Relaxed structures: MgSnGe2O7

The amount of S in MgSnGe2O7 was varied, by putting it in place of one O atom (site 3 of 4) in cells of 33, 22 and 11 atoms. In each cell the atoms and the lattice relaxed.

MgSnGe2O7 (C2), relaxed in HSE06 (our DFT code):
{"group": "C2", "cell": {"a": 6.561, "b": 8.575, "c": 4.903, "beta": 103.51}, "sites": [["Ge", "4c", 0.2275, 0.9976, 0.4057], ["Mg", "2a", 0, 0.6993, 0], ["O", "2b", 0, 0.9426, 0.5], ["O", "4c", 0.0917, 0.5111, 0.2684], ["O", "4c", 0.2115, 0.1718, 0.2219], ["O", "4c", 0.2494, 0.8372, 0.1903], ["Sn", "2a", 0, 0.3227, 0]]}

MgSnGe2O7 (C2), relaxed in PBEsol (our DFT code):
{"group": "C2", "cell": {"a": 6.512, "b": 8.638, "c": 4.911, "beta": 102.78}, "sites": [["Ge", "4c", 0.2323, 0.999, 0.4049], ["Mg", "2a", 0, 0.699, 0], ["O", "2b", 0, 0.9459, 0.5], ["O", "4c", 0.0875, 0.511, 0.2675], ["O", "4c", 0.2199, 0.1728, 0.2181], ["O", "4c", 0.2489, 0.8342, 0.1956], ["Sn", "2a", 0, 0.3209, 0]]}

MgSnGe2O7 (C2), relaxed in r2SCAN+D3(BJ)-ATM (our DFT code):
{"group": "C2", "cell": {"a": 6.548, "b": 8.557, "c": 4.892, "beta": 103.32}, "sites": [["Ge", "4c", 0.2284, 0.9979, 0.4067], ["Mg", "2a", 0, 0.6999, 0], ["O", "2b", 0, 0.9416, 0.5], ["O", "4c", 0.0917, 0.512, 0.2671], ["O", "4c", 0.2144, 0.1723, 0.222], ["O", "4c", 0.2499, 0.8359, 0.1934], ["Sn", "2a", 0, 0.3223, 0]]}

MgSnGe2O7 (C2), relaxed in LDA (CP2K):
{"group": "C2", "cell": {"a": 6.499, "b": 8.501, "c": 4.825, "beta": 102.96}, "sites": [["Ge", "4c", 0.228, 0.9985, 0.4081], ["Mg", "2a", 0, 0.7016, 0], ["O", "2b", 0, 0.9398, 0.5], ["O", "4c", 0.092, 0.512, 0.267], ["O", "4c", 0.2158, 0.1722, 0.2218], ["O", "4c", 0.2483, 0.3359, 0.8032], ["Sn", "2a", 0, 0.3214, 0]]}

S substituting for O (site 3 of 4) in MgSnGe2O7 (C2), 4.76% S, relaxed in HSE06 (our DFT code):
{"group": "C2", "cell": {"a": 13.336, "b": 8.422, "c": 7.329, "beta": 93.84}, "sites": [["Ge", "4c", 0.0806, 0.0062, 0.2853], ["Ge", "4c", 0.1101, 0.5101, 0.3743], ["Ge", "4c", 0.2185, 0.5062, 0.942], ["Mg", "2a", 0, 0.2968, 0], ["Mg", "4c", 0.2059, 0.7777, 0.6673], ["O", "4c", 0.0123, 0.149, 0.7773], ["O", "4c", 0.061, 0.8279, 0.1807], ["O", "4c", 0.0647, 0.4839, 0.1451], ["O", "4c", 0.1116, 0.9774, 0.5198], ["O", "4c", 0.1347, 0.661, 0.8772], ["O", "4c", 0.1516, 0.3267, 0.4596], ["O", "4c", 0.1648, 0.3236, 0.8804], ["O", "4c", 0.1927, 0.0864, 0.204], ["O", "4c", 0.2045, 0.6527, 0.4257], ["O", "4c", 0.2211, 0.9821, 0.8396], ["S", "2b", 0, 0.6521, 0.5], ["Sn", "2a", 0, 0.679, 0], ["Sn", "4c", 0.157, 0.1651, 0.6777]]}

S substituting for O (site 3 of 4) in MgSnGe2O7 (C2), 4.76% S, relaxed in PBEsol (our DFT code):
{"group": "C2", "cell": {"a": 13.318, "b": 8.446, "c": 7.338, "beta": 93.5}, "sites": [["Ge", "4c", 0.0819, 0.0054, 0.2871], ["Ge", "4c", 0.11, 0.5111, 0.374], ["Ge", "4c", 0.2161, 0.5059, 0.9438], ["Mg", "2a", 0, 0.297, 0], ["Mg", "4c", 0.2062, 0.7784, 0.667], ["O", "4c", 0.0105, 0.1496, 0.7774], ["O", "4c", 0.0645, 0.8251, 0.1837], ["O", "4c", 0.0668, 0.4847, 0.1421], ["O", "4c", 0.1111, 0.9742, 0.5232], ["O", "4c", 0.1337, 0.6629, 0.8738], ["O", "4c", 0.1514, 0.3261, 0.4578], ["O", "4c", 0.1608, 0.322, 0.8852], ["O", "4c", 0.1953, 0.0864, 0.2068], ["O", "4c", 0.2047, 0.6549, 0.4258], ["O", "4c", 0.2203, 0.9809, 0.8396], ["S", "2b", 0, 0.6563, 0.5], ["Sn", "2a", 0, 0.6813, 0], ["Sn", "4c", 0.1561, 0.1652, 0.6786]]}

S substituting for O (site 3 of 4) in MgSnGe2O7 (C2), 4.76% S, relaxed in r2SCAN (our DFT code):
{"group": "C2", "cell": {"a": 13.326, "b": 8.42, "c": 7.336, "beta": 93.91}, "sites": [["Ge", "4c", 0.0812, 0.0058, 0.2861], ["Ge", "4c", 0.1097, 0.5104, 0.3746], ["Ge", "4c", 0.2186, 0.5065, 0.9416], ["Mg", "2a", 0, 0.2965, 0], ["Mg", "4c", 0.2056, 0.7783, 0.6667], ["O", "4c", 0.0117, 0.1491, 0.7768], ["O", "4c", 0.0632, 0.8276, 0.1799], ["O", "4c", 0.0646, 0.4834, 0.1452], ["O", "4c", 0.1119, 0.9754, 0.5209], ["O", "4c", 0.1344, 0.6614, 0.8762], ["O", "4c", 0.1514, 0.3267, 0.4599], ["O", "4c", 0.164, 0.3233, 0.8825], ["O", "4c", 0.1934, 0.0877, 0.2061], ["O", "4c", 0.2045, 0.6531, 0.4251], ["O", "4c", 0.2201, 0.9815, 0.8406], ["S", "2b", 0, 0.6538, 0.5], ["Sn", "2a", 0, 0.679, 0], ["Sn", "4c", 0.1566, 0.1651, 0.6784]]}

S substituting for O (site 3 of 4) in MgSnGe2O7 (C2), 4.76% S, relaxed in r2SCAN+D3(BJ)-ATM (our DFT code):
{"group": "C2", "cell": {"a": 13.296, "b": 8.398, "c": 7.322, "beta": 93.84}, "sites": [["Ge", "4c", 0.0815, 0.0057, 0.2866], ["Ge", "4c", 0.1095, 0.5106, 0.3747], ["Ge", "4c", 0.2184, 0.5066, 0.9417], ["Mg", "2a", 0, 0.2963, 0], ["Mg", "4c", 0.2055, 0.7784, 0.6666], ["O", "4c", 0.0114, 0.1493, 0.7767], ["O", "4c", 0.0641, 0.8275, 0.1794], ["O", "4c", 0.0648, 0.4832, 0.1451], ["O", "4c", 0.1118, 0.9746, 0.5216], ["O", "4c", 0.1341, 0.6616, 0.8755], ["O", "4c", 0.151, 0.3266, 0.4602], ["O", "4c", 0.1637, 0.3229, 0.8834], ["O", "4c", 0.1938, 0.0881, 0.2068], ["O", "4c", 0.2046, 0.6534, 0.4249], ["O", "4c", 0.2199, 0.9813, 0.8408], ["S", "2b", 0, 0.6548, 0.5], ["Sn", "2a", 0, 0.6791, 0], ["Sn", "4c", 0.1565, 0.1651, 0.6786]]}

S substituting for O (site 3 of 4) in MgSnGe2O7 (C2), 4.76% S, relaxed in LDA (CP2K):
{"group": "C2", "cell": {"a": 13.116, "b": 8.349, "c": 7.272, "beta": 94.02}, "sites": [["Ge", "4c", 0.0815, 0.0047, 0.2872], ["Ge", "4c", 0.1088, 0.5107, 0.3747], ["Ge", "4c", 0.2181, 0.5055, 0.9424], ["Mg", "2a", 0, 0.296, 0], ["Mg", "4c", 0.2041, 0.7792, 0.6665], ["O", "4c", 0.0105, 0.1496, 0.7753], ["O", "4c", 0.0628, 0.8254, 0.1855], ["O", "4c", 0.0657, 0.4849, 0.1443], ["O", "4c", 0.1113, 0.9749, 0.522], ["O", "4c", 0.1343, 0.6615, 0.877], ["O", "4c", 0.1505, 0.3268, 0.4589], ["O", "4c", 0.1624, 0.3223, 0.8854], ["O", "4c", 0.1943, 0.086, 0.2071], ["O", "4c", 0.2043, 0.6538, 0.4238], ["O", "4c", 0.2187, 0.9812, 0.8416], ["S", "2b", 0, 0.6574, 0.5], ["Sn", "2a", 0, 0.6817, 0], ["Sn", "4c", 0.1564, 0.1659, 0.679]]}

S substituting for O (site 3 of 4) in MgSnGe2O7 (C2), 7.14% S, relaxed in HSE06 (our DFT code) (doubtful: the cell's symmetry or starting geometry may have kept it from a lower structure):
{"group": "C2", "cell": {"a": 10.467, "b": 8.531, "c": 6.878, "beta": 114.33}, "sites": [["Ge", "4c", 0.0473, 0.7431, 0.7611], ["Ge", "4c", 0.0495, 0.2504, 0.2992], ["Mg", "4c", 0.2338, 0.9586, 0.2197], ["O", "2b", 0, 0.6808, 0.5], ["O", "4c", 0.1114, 0.7666, 0.2111], ["O", "4c", 0.1173, 0.2698, 0.6929], ["O", "4c", 0.1204, 0.4331, 0.3181], ["O", "4c", 0.1456, 0.9138, 0.8295], ["O", "4c", 0.1599, 0.5928, 0.912], ["O", "4c", 0.1646, 0.0918, 0.4258], ["S", "2a", 0, 0.1243, 0], ["Sn", "4c", 0.244, 0.5775, 0.2456]]}

S substituting for O (site 3 of 4) in MgSnGe2O7 (C2), 7.14% S, relaxed in PBEsol (our DFT code):
{"group": "C2", "cell": {"a": 10.533, "b": 8.634, "c": 6.764, "beta": 114.22}, "sites": [["Ge", "4c", 0.0479, 0.7461, 0.768], ["Ge", "4c", 0.053, 0.2528, 0.3136], ["Mg", "4c", 0.2338, 0.9576, 0.2212], ["O", "2b", 0, 0.6885, 0.5], ["O", "4c", 0.1122, 0.7662, 0.2069], ["O", "4c", 0.1167, 0.2692, 0.681], ["O", "4c", 0.1244, 0.4356, 0.3373], ["O", "4c", 0.1515, 0.9125, 0.8496], ["O", "4c", 0.1561, 0.5891, 0.9075], ["O", "4c", 0.1606, 0.0847, 0.4225], ["S", "2a", 0, 0.1351, 0], ["Sn", "4c", 0.2432, 0.5744, 0.2443]]}

S substituting for O (site 3 of 4) in MgSnGe2O7 (C2), 7.14% S, relaxed in r2SCAN (our DFT code) (doubtful: the cell's symmetry or starting geometry may have kept it from a lower structure):
{"group": "C2", "cell": {"a": 10.472, "b": 8.54, "c": 6.876, "beta": 114.42}, "sites": [["Ge", "4c", 0.047, 0.7433, 0.7611], ["Ge", "4c", 0.0494, 0.2512, 0.2996], ["Mg", "4c", 0.2355, 0.9588, 0.2237], ["O", "2b", 0, 0.6796, 0.5], ["O", "4c", 0.1118, 0.7674, 0.2115], ["O", "4c", 0.1177, 0.2706, 0.6933], ["O", "4c", 0.1218, 0.4339, 0.3244], ["O", "4c", 0.1469, 0.9129, 0.8324], ["O", "4c", 0.1582, 0.5911, 0.9109], ["O", "4c", 0.1633, 0.0909, 0.4256], ["S", "2a", 0, 0.1258, 0], ["Sn", "4c", 0.2439, 0.5773, 0.245]]}

S substituting for O (site 3 of 4) in MgSnGe2O7 (C2), 7.14% S, relaxed in r2SCAN+D3(BJ)-ATM (our DFT code) (doubtful: this method may have relaxed the cell to another structure than the given one):
{"group": "C2", "cell": {"a": 10.456, "b": 8.444, "c": 6.954, "beta": 115.08}, "sites": [["Ge", "4c", 0.0415, 0.7396, 0.7513], ["Ge", "4c", 0.0477, 0.2479, 0.2821], ["Mg", "4c", 0.2277, 0.4653, 0.6921], ["O", "2b", 0, 0.6492, 0.5], ["O", "4c", 0.1155, 0.7713, 0.2191], ["O", "4c", 0.1155, 0.2724, 0.7047], ["O", "4c", 0.1246, 0.9174, 0.7723], ["O", "4c", 0.1275, 0.432, 0.3315], ["O", "4c", 0.1595, 0.5905, 0.9083], ["O", "4c", 0.1702, 0.1027, 0.4338], ["S", "2a", 0, 0.1085, 0], ["Sn", "4c", 0.2455, 0.5819, 0.239]]}

S substituting for O (site 3 of 4) in MgSnGe2O7 (C2), 7.14% S, relaxed in LDA (CP2K):
{"group": "C2", "cell": {"a": 10.384, "b": 8.491, "c": 6.765, "beta": 114.85}, "sites": [["Ge", "4c", 0.0461, 0.7458, 0.7624], ["Ge", "4c", 0.0496, 0.253, 0.3016], ["Mg", "4c", 0.2428, 0.9596, 0.241], ["O", "2b", 0, 0.68, 0.5], ["O", "4c", 0.1128, 0.7671, 0.2118], ["O", "4c", 0.1173, 0.2699, 0.6919], ["O", "4c", 0.1276, 0.4334, 0.3418], ["O", "4c", 0.1473, 0.9133, 0.838], ["O", "4c", 0.1543, 0.5895, 0.9079], ["O", "4c", 0.159, 0.0891, 0.4252], ["S", "2a", 0, 0.128, 0], ["Sn", "4c", 0.2436, 0.5753, 0.2435]]}

S substituting for O (site 3 of 4) in MgSnGe2O7 (C2), 14.3% S, relaxed in HSE06 (our DFT code):
11
Lattice="-1.271 0 4.7627 3.6569 -4.1996 -0.0729 3.6569 4.1996 -0.0729" pbc="T T T"
Sn 3.657 -1.408 -0.073
Mg 3.657 1.851 -0.073
O 1.703 -1.227 0.698
O 4.441 -2.714 1.193
O 3.986 0.196 1.204
Ge 1.156 -0.055 1.915
S 3.021 2.956 2.309
Ge 4.887 -0.055 2.702
O 1.602 -2.714 3.424
O 2.057 0.196 3.413
O 4.34 -1.227 3.919

S substituting for O (site 3 of 4) in MgSnGe2O7 (C2), 14.3% S, relaxed in PBEsol (our DFT code):
11
Lattice="-1.2595 0 4.7788 3.6424 -4.2085 -0.0681 3.6424 4.2085 -0.0681" pbc="T T T"
Sn 3.642 -1.419 -0.068
Mg 3.642 1.855 -0.068
O 1.682 -1.243 0.686
O 4.452 -2.697 1.231
O 3.94 0.203 1.214
Ge 1.164 -0.058 1.927
S 3.013 2.946 2.321
Ge 4.861 -0.058 2.715
O 1.573 -2.697 3.411
O 2.086 0.203 3.428
O 4.343 -1.243 3.956

S substituting for O (site 3 of 4) in MgSnGe2O7 (C2), 14.3% S, relaxed in r2SCAN (our DFT code):
11
Lattice="-1.2664 0 4.7606 3.6596 -4.2029 -0.0686 3.6596 4.2029 -0.0686" pbc="T T T"
Sn 3.66 -1.41 -0.069
Mg 3.66 1.854 -0.069
O 1.704 -1.233 0.698
O 4.448 -2.713 1.205
O 3.988 0.201 1.208
Ge 1.159 -0.056 1.918
S 3.026 2.955 2.312
Ge 4.894 -0.056 2.705
O 1.605 -2.713 3.418
O 2.065 0.201 3.415
O 4.349 -1.233 3.926

S substituting for O (site 3 of 4) in MgSnGe2O7 (C2), 14.3% S, relaxed in r2SCAN+D3(BJ)-ATM (our DFT code):
11
Lattice="-1.2622 0 4.7524 3.649 -4.1917 -0.0681 3.649 4.1917 -0.0681" pbc="T T T"
Sn 3.649 -1.405 -0.068
Mg 3.649 1.85 -0.068
O 1.695 -1.228 0.69
O 4.424 -2.704 1.214
O 3.973 0.202 1.207
Ge 1.154 -0.058 1.916
S 3.018 2.938 2.308
Ge 4.882 -0.058 2.7
O 1.612 -2.704 3.402
O 2.063 0.202 3.409
O 4.34 -1.228 3.926

S substituting for O (site 3 of 4) in MgSnGe2O7 (C2), 14.3% S, relaxed in LDA (CP2K):
11
Lattice="-1.2329 0 4.7062 3.604 -4.1709 -0.0569 3.604 4.1709 -0.0569" pbc="T T T"
Sn 3.604 -1.416 -0.057
Mg 3.604 1.836 -0.057
O 1.68 -1.234 0.705
O 4.439 -2.678 1.209
O 3.911 0.192 1.21
Ge 1.16 -0.046 1.904
S 2.988 2.94 2.296
Ge 4.815 -0.046 2.688
O 1.536 -2.678 3.384
O 2.064 0.192 3.383
O 4.295 -1.234 3.887
